Relaxed structures: Cd8S3Se5

In Cd8S3Se5, one Se atom in 15 (site 2 of 5) was replaced by As, Br or Sb. All runs used one cell of 48 atoms, in which the atoms and the lattice relaxed.

Cd8S3Se5 (P3m1), relaxed in r2SCAN:
{"group": "P3m1", "cell": {"a": 4.272, "c": 27.86}, "sites": [["Cd", "1b", "1/3", "2/3", 0.0045], ["Cd", "1b", "1/3", "2/3", 0.252], ["Cd", "1b", "1/3", "2/3", 0.4994], ["Cd", "1b", "1/3", "2/3", 0.7467], ["Cd", "1c", "2/3", "1/3", 0.123], ["Cd", "1c", "2/3", "1/3", 0.3705], ["Cd", "1c", "2/3", "1/3", 0.6282], ["Cd", "1c", "2/3", "1/3", 0.8757], ["S", "1b", "1/3", "2/3", 0.096], ["S", "1b", "1/3", "2/3", 0.3434], ["S", "1c", "2/3", "1/3", 0.7197], ["Se", "1b", "1/3", "2/3", 0.5948], ["Se", "1b", "1/3", "2/3", 0.8423], ["Se", "1c", "2/3", "1/3", 0.2185], ["Se", "1c", "2/3", "1/3", 0.466], ["Se", "1c", "2/3", "1/3", 0.971]]}

Cd8S3Se5 (P3m1), relaxed in PBEsol:
{"group": "P3m1", "cell": {"a": 4.233, "c": 27.633}, "sites": [["Cd", "1b", "1/3", "2/3", 0.1229], ["Cd", "1b", "1/3", "2/3", 0.3704], ["Cd", "1b", "1/3", "2/3", 0.6283], ["Cd", "1b", "1/3", "2/3", 0.8757], ["Cd", "1c", "2/3", "1/3", 0.0046], ["Cd", "1c", "2/3", "1/3", 0.2521], ["Cd", "1c", "2/3", "1/3", 0.4995], ["Cd", "1c", "2/3", "1/3", 0.7467], ["S", "1b", "1/3", "2/3", 0.7197], ["S", "1c", "2/3", "1/3", 0.096], ["S", "1c", "2/3", "1/3", 0.3435], ["Se", "1b", "1/3", "2/3", 0.2185], ["Se", "1b", "1/3", "2/3", 0.4659], ["Se", "1b", "1/3", "2/3", 0.971], ["Se", "1c", "2/3", "1/3", 0.5947], ["Se", "1c", "2/3", "1/3", 0.8422]]}

Cd8S3Se5 (P3m1), relaxed in r2SCAN+rVV10:
{"group": "P3m1", "cell": {"a": 4.25, "c": 27.73}, "sites": [["Cd", "1b", "1/3", "2/3", 0.123], ["Cd", "1b", "1/3", "2/3", 0.3704], ["Cd", "1b", "1/3", "2/3", 0.6283], ["Cd", "1b", "1/3", "2/3", 0.8757], ["Cd", "1c", "2/3", "1/3", 0.0046], ["Cd", "1c", "2/3", "1/3", 0.252], ["Cd", "1c", "2/3", "1/3", 0.4994], ["Cd", "1c", "2/3", "1/3", 0.7467], ["S", "1b", "1/3", "2/3", 0.7197], ["S", "1c", "2/3", "1/3", 0.096], ["S", "1c", "2/3", "1/3", 0.3435], ["Se", "1b", "1/3", "2/3", 0.2185], ["Se", "1b", "1/3", "2/3", 0.466], ["Se", "1b", "1/3", "2/3", 0.971], ["Se", "1c", "2/3", "1/3", 0.5947], ["Se", "1c", "2/3", "1/3", 0.8422]]}

As substituting for Se (site 2 of 5) in Cd8S3Se5 (P3m1), 1 in 15, spin-polarized, relaxed in r2SCAN:
{"group": "P31m", "cell": {"a": 7.38, "c": 27.992}, "sites": [["As", "1a", 0, 0, 0.4641], ["Cd", "1a", 0, 0, 0.1232], ["Cd", "1a", 0, 0, 0.3712], ["Cd", "1a", 0, 0, 0.6286], ["Cd", "1a", 0, 0, 0.8761], ["Cd", "2b", "1/3", "2/3", 0.1227], ["Cd", "2b", "1/3", "2/3", 0.3701], ["Cd", "2b", "1/3", "2/3", 0.6293], ["Cd", "2b", "1/3", "2/3", 0.876], ["Cd", "3c", 0, 0.6658, 0.2516], ["Cd", "3c", 0, 0.6668, 0.0046], ["Cd", "3c", 0, 0.6671, 0.7474], ["Cd", "3c", 0, 0.6752, 0.5001], ["S", "1a", 0, 0, 0.7196], ["S", "2b", "1/3", "2/3", 0.7202], ["S", "3c", 0, 0.665, 0.3425], ["S", "3c", 0, 0.667, 0.0955], ["Se", "1a", 0, 0, 0.2182], ["Se", "1a", 0, 0, 0.9708], ["Se", "2b", "1/3", "2/3", 0.2176], ["Se", "2b", "1/3", "2/3", 0.4665], ["Se", "2b", "1/3", "2/3", 0.9708], ["Se", "3c", 0, 0.6655, 0.5951], ["Se", "3c", 0, 0.6667, 0.8423]]}

As substituting for Se (site 2 of 5) in Cd8S3Se5 (P3m1), 1 in 15, spin-polarized, relaxed in PBEsol:
{"group": "P31m", "cell": {"a": 7.312, "c": 27.763}, "sites": [["As", "1a", 0, 0, 0.4641], ["Cd", "1a", 0, 0, 0.1232], ["Cd", "1a", 0, 0, 0.3711], ["Cd", "1a", 0, 0, 0.6285], ["Cd", "1a", 0, 0, 0.8761], ["Cd", "2b", "1/3", "2/3", 0.1227], ["Cd", "2b", "1/3", "2/3", 0.3701], ["Cd", "2b", "1/3", "2/3", 0.6294], ["Cd", "2b", "1/3", "2/3", 0.8761], ["Cd", "3c", 0, 0.6657, 0.2518], ["Cd", "3c", 0, 0.6668, 0.0047], ["Cd", "3c", 0, 0.6672, 0.7473], ["Cd", "3c", 0, 0.6751, 0.5], ["S", "1a", 0, 0, 0.7195], ["S", "2b", "1/3", "2/3", 0.7202], ["S", "3c", 0, 0.6651, 0.3425], ["S", "3c", 0, 0.667, 0.0955], ["Se", "1a", 0, 0, 0.2182], ["Se", "1a", 0, 0, 0.9707], ["Se", "2b", "1/3", "2/3", 0.2176], ["Se", "2b", "1/3", "2/3", 0.4664], ["Se", "2b", "1/3", "2/3", 0.9707], ["Se", "3c", 0, 0.6654, 0.595], ["Se", "3c", 0, 0.6668, 0.8422]]}

As substituting for Se (site 2 of 5) in Cd8S3Se5 (P3m1), 1 in 15, spin-polarized, relaxed in r2SCAN+rVV10:
{"group": "P31m", "cell": {"a": 7.339, "c": 27.872}, "sites": [["As", "1a", 0, 0, 0.4639], ["Cd", "1a", 0, 0, 0.1233], ["Cd", "1a", 0, 0, 0.371], ["Cd", "1a", 0, 0, 0.6285], ["Cd", "1a", 0, 0, 0.8761], ["Cd", "2b", "1/3", "2/3", 0.1227], ["Cd", "2b", "1/3", "2/3", 0.3702], ["Cd", "2b", "1/3", "2/3", 0.6294], ["Cd", "2b", "1/3", "2/3", 0.8761], ["Cd", "3c", 0, 0.6657, 0.2517], ["Cd", "3c", 0, 0.6668, 0.0047], ["Cd", "3c", 0, 0.6672, 0.7474], ["Cd", "3c", 0, 0.6754, 0.5001], ["S", "1a", 0, 0, 0.7195], ["S", "2b", "1/3", "2/3", 0.7202], ["S", "3c", 0, 0.6649, 0.3425], ["S", "3c", 0, 0.667, 0.0955], ["Se", "1a", 0, 0, 0.2182], ["Se", "1a", 0, 0, 0.9707], ["Se", "2b", "1/3", "2/3", 0.2175], ["Se", "2b", "1/3", "2/3", 0.4664], ["Se", "2b", "1/3", "2/3", 0.9707], ["Se", "3c", 0, 0.6653, 0.595], ["Se", "3c", 0, 0.6668, 0.8422]]}

Br substituting for Se (site 2 of 5) in Cd8S3Se5 (P3m1), 1 in 15, relaxed in r2SCAN:
{"group": "P31m", "cell": {"a": 7.426, "c": 28.018}, "sites": [["Br", "1a", 0, 0, 0.4656], ["Cd", "1a", 0, 0, 0.1218], ["Cd", "1a", 0, 0, 0.359], ["Cd", "1a", 0, 0, 0.6308], ["Cd", "1a", 0, 0, 0.8768], ["Cd", "2b", "1/3", "2/3", 0.1212], ["Cd", "2b", "1/3", "2/3", 0.3667], ["Cd", "2b", "1/3", "2/3", 0.6312], ["Cd", "2b", "1/3", "2/3", 0.8768], ["Cd", "3c", 0, 0.6402, 0.5032], ["Cd", "3c", 0, 0.6652, 0.2494], ["Cd", "3c", 0, 0.6668, 0.7489], ["Cd", "3c", 0, 0.6669, 0.0046], ["S", "1a", 0, 0, 0.7209], ["S", "2b", "1/3", "2/3", 0.7213], ["S", "3c", 0, 0.6653, 0.3419], ["S", "3c", 0, 0.6671, 0.0959], ["Se", "1a", 0, 0, 0.2181], ["Se", "1a", 0, 0, 0.9716], ["Se", "2b", "1/3", "2/3", 0.2173], ["Se", "2b", "1/3", "2/3", 0.4636], ["Se", "2b", "1/3", "2/3", 0.9717], ["Se", "3c", 0, 0.6667, 0.8436], ["Se", "3c", 0, 0.667, 0.5962]]}

Br substituting for Se (site 2 of 5) in Cd8S3Se5 (P3m1), 1 in 15, relaxed in PBEsol:
{"group": "P31m", "cell": {"a": 7.357, "c": 27.786}, "sites": [["Br", "1a", 0, 0, 0.4654], ["Cd", "1a", 0, 0, 0.1217], ["Cd", "1a", 0, 0, 0.3595], ["Cd", "1a", 0, 0, 0.6309], ["Cd", "1a", 0, 0, 0.8768], ["Cd", "2b", "1/3", "2/3", 0.1212], ["Cd", "2b", "1/3", "2/3", 0.3667], ["Cd", "2b", "1/3", "2/3", 0.6312], ["Cd", "2b", "1/3", "2/3", 0.8768], ["Cd", "3c", 0, 0.6413, 0.5032], ["Cd", "3c", 0, 0.6655, 0.2497], ["Cd", "3c", 0, 0.6667, 0.7487], ["Cd", "3c", 0, 0.6668, 0.0047], ["S", "1a", 0, 0, 0.721], ["S", "2b", "1/3", "2/3", 0.7213], ["S", "3c", 0, 0.6652, 0.342], ["S", "3c", 0, 0.667, 0.0959], ["Se", "1a", 0, 0, 0.2179], ["Se", "1a", 0, 0, 0.9715], ["Se", "2b", "1/3", "2/3", 0.2172], ["Se", "2b", "1/3", "2/3", 0.4635], ["Se", "2b", "1/3", "2/3", 0.9716], ["Se", "3c", 0, 0.6667, 0.8434], ["Se", "3c", 0, 0.667, 0.5962]]}

Br substituting for Se (site 2 of 5) in Cd8S3Se5 (P3m1), 1 in 15, relaxed in r2SCAN+rVV10:
{"group": "P31m", "cell": {"a": 7.385, "c": 27.876}, "sites": [["Br", "1a", 0, 0, 0.4652], ["Cd", "1a", 0, 0, 0.1219], ["Cd", "1a", 0, 0, 0.3594], ["Cd", "1a", 0, 0, 0.631], ["Cd", "1a", 0, 0, 0.8768], ["Cd", "2b", "1/3", "2/3", 0.1212], ["Cd", "2b", "1/3", "2/3", 0.3665], ["Cd", "2b", "1/3", "2/3", 0.6311], ["Cd", "2b", "1/3", "2/3", 0.8769], ["Cd", "3c", 0, 0.6411, 0.503], ["Cd", "3c", 0, 0.6652, 0.2496], ["Cd", "3c", 0, 0.6667, 0.7488], ["Cd", "3c", 0, 0.6669, 0.0047], ["S", "1a", 0, 0, 0.7211], ["S", "2b", "1/3", "2/3", 0.7213], ["S", "3c", 0, 0.6653, 0.342], ["S", "3c", 0, 0.6671, 0.0961], ["Se", "1a", 0, 0, 0.2181], ["Se", "1a", 0, 0, 0.9716], ["Se", "2b", "1/3", "2/3", 0.2173], ["Se", "2b", "1/3", "2/3", 0.4633], ["Se", "2b", "1/3", "2/3", 0.9717], ["Se", "3c", 0, 0.6666, 0.8435], ["Se", "3c", 0, 0.6673, 0.596]]}

Sb substituting for Se (site 2 of 5) in Cd8S3Se5 (P3m1), 1 in 15, spin-polarized, relaxed in r2SCAN:
{"group": "P31m", "cell": {"a": 7.4, "c": 28.098}, "sites": [["Cd", "1a", 0, 0, 0.1227], ["Cd", "1a", 0, 0, 0.3658], ["Cd", "1a", 0, 0, 0.6287], ["Cd", "1a", 0, 0, 0.8766], ["Cd", "2b", "1/3", "2/3", 0.1213], ["Cd", "2b", "1/3", "2/3", 0.3688], ["Cd", "2b", "1/3", "2/3", 0.632], ["Cd", "2b", "1/3", "2/3", 0.8763], ["Cd", "3c", 0, 0.6581, 0.503], ["Cd", "3c", 0, 0.6641, 0.2497], ["Cd", "3c", 0, 0.6667, 0.0042], ["Cd", "3c", 0, 0.6687, 0.7485], ["S", "1a", 0, 0, 0.7199], ["S", "2b", "1/3", "2/3", 0.7223], ["S", "3c", 0, 0.662, 0.3403], ["S", "3c", 0, 0.6675, 0.0948], ["Sb", "1a", 0, 0, 0.4638], ["Se", "1a", 0, 0, 0.2175], ["Se", "1a", 0, 0, 0.9709], ["Se", "2b", "1/3", "2/3", 0.2158], ["Se", "2b", "1/3", "2/3", 0.4656], ["Se", "2b", "1/3", "2/3", 0.9708], ["Se", "3c", 0, 0.6627, 0.5975], ["Se", "3c", 0, 0.6671, 0.8432]]}

Sb substituting for Se (site 2 of 5) in Cd8S3Se5 (P3m1), 1 in 15, spin-polarized, relaxed in PBEsol:
{"group": "P31m", "cell": {"a": 7.33, "c": 27.864}, "sites": [["Cd", "1a", 0, 0, 0.1227], ["Cd", "1a", 0, 0, 0.3658], ["Cd", "1a", 0, 0, 0.6286], ["Cd", "1a", 0, 0, 0.8767], ["Cd", "2b", "1/3", "2/3", 0.1213], ["Cd", "2b", "1/3", "2/3", 0.3688], ["Cd", "2b", "1/3", "2/3", 0.6322], ["Cd", "2b", "1/3", "2/3", 0.8763], ["Cd", "3c", 0, 0.658, 0.503], ["Cd", "3c", 0, 0.664, 0.2499], ["Cd", "3c", 0, 0.6667, 0.0043], ["Cd", "3c", 0, 0.6688, 0.7484], ["S", "1a", 0, 0, 0.7198], ["S", "2b", "1/3", "2/3", 0.7223], ["S", "3c", 0, 0.6623, 0.3404], ["S", "3c", 0, 0.6675, 0.0948], ["Sb", "1a", 0, 0, 0.4638], ["Se", "1a", 0, 0, 0.2175], ["Se", "1a", 0, 0, 0.9709], ["Se", "2b", "1/3", "2/3", 0.2158], ["Se", "2b", "1/3", "2/3", 0.4654], ["Se", "2b", "1/3", "2/3", 0.9708], ["Se", "3c", 0, 0.6626, 0.5973], ["Se", "3c", 0, 0.6672, 0.8431]]}

Sb substituting for Se (site 2 of 5) in Cd8S3Se5 (P3m1), 1 in 15, spin-polarized, relaxed in r2SCAN+rVV10:
{"group": "P31m", "cell": {"a": 7.358, "c": 27.971}, "sites": [["Cd", "1a", 0, 0, 0.1229], ["Cd", "1a", 0, 0, 0.3656], ["Cd", "1a", 0, 0, 0.6285], ["Cd", "1a", 0, 0, 0.8768], ["Cd", "2b", "1/3", "2/3", 0.1212], ["Cd", "2b", "1/3", "2/3", 0.3689], ["Cd", "2b", "1/3", "2/3", 0.6322], ["Cd", "2b", "1/3", "2/3", 0.8763], ["Cd", "3c", 0, 0.6581, 0.503], ["Cd", "3c", 0, 0.6638, 0.2498], ["Cd", "3c", 0, 0.6667, 0.0043], ["Cd", "3c", 0, 0.669, 0.7485], ["S", "1a", 0, 0, 0.7197], ["S", "2b", "1/3", "2/3", 0.7224], ["S", "3c", 0, 0.6618, 0.3403], ["S", "3c", 0, 0.6676, 0.0948], ["Sb", "1a", 0, 0, 0.4637], ["Se", "1a", 0, 0, 0.2176], ["Se", "1a", 0, 0, 0.9709], ["Se", "2b", "1/3", "2/3", 0.2157], ["Se", "2b", "1/3", "2/3", 0.4655], ["Se", "2b", "1/3", "2/3", 0.9707], ["Se", "3c", 0, 0.6624, 0.5974], ["Se", "3c", 0, 0.6672, 0.8431]]}
